Relaxed structures: Ag3SiF7

In Ag3SiF7, every Ag atom was replaced by Li or Au. Each began in the structure of Ag3SiF7, and the atoms and the lattice relaxed within its symmetry.

Au3SiF7 (Cm), held on the lattice of Ag3SiF7, relaxed in PBEsol:
{"group": "Cm", "cell": {"a": 8.635, "b": 7.078, "c": 5.798, "beta": 121.49}, "sites": [["Au", "2a", 0.4764, 0.5, 0.95], ["Au", "4b", 0.4597, 0.2803, 0.5793], ["F", "2a", 0.0285, 0.5, 0.8266], ["F", "2a", 0.3869, 0, 0.2922], ["F", "2a", 0.4443, 0.5, 0.3018], ["F", "4b", 0.1118, 0.3301, 0.2429], ["F", "4b", 0.3067, 0.1688, 0.8807], ["Si", "2a", 0.4596, 0, 0.0673]]}
